Sc3TiN4 (Pm-3m)

This crystal was built from ScN (Fm-3m) by replacing 25% of the Sc by Y in an ordered pattern, then replacing Y by Ti.

The geometry is from PBE (VASP, 520 eV cutoff) under symmetry constraints. Values from the machine-learned potential SevenNet-0 follow a separate relaxation.

Computing times, on virtual CPUs of a shared server
Method | k-points | One run
PBE (VASP) | 9×9×9 | 3.4 min on 1 CPU
r2SCAN+rVV10 (VASP) | 9×9×9 | 11 min on 1 CPU
SevenNet-0 | n/a | under 1 s on 1 CPU
One run is the wall time to compute the 8-atom cell from scratch, at fixed geometry with those k-points, plus any analysis of its bands, orbitals and charges, which differs between methods.

The density of states is a broadened average over interpolated bands, and can be 20% or more from the value at the Fermi level itself.

The crystal is cubic (Pm-3m). Its primitive cell in fractional coordinates:
a, b, c = 4.443, 4.443, 4.443 Å; α, β, γ = 90°, 90°, 90°
N 0.5 0.5 0.5
N 0.5 0 0
N 0 0 0.5
N 0 0.5 0
Ti 0 0 0
Sc 0 0.5 0.5
Sc 0.5 0.5 0
Sc 0.5 0 0.5

Property | PBE | SevenNet-0
Formation energy (eV/atom) | −1.856 | −1.902
Volume per atom (Å³) | 10.96 | 11.00
Bulk modulus (GPa) | 217 | 207
Density of states at E_F (states/eV per atom) | 0.17 | n/a
Shear modulus (GPa) | 171 | 100
Highest phonon at Γ (cm⁻¹) | n/a | 439

It has no band gap in PBE, and the states at the Fermi level are mainly Ti d and Sc d. Local-orbital PBE in the program SIESTA disagrees on the highest TO phonon at Γ, giving 557 cm⁻¹.

At 0 K, local-orbital PBE in the program SIESTA finds no imaginary vibration at the zone centre, though SevenNet-0 finds it unstable, with imaginary vibration at the zone centre (down to 109i cm⁻¹).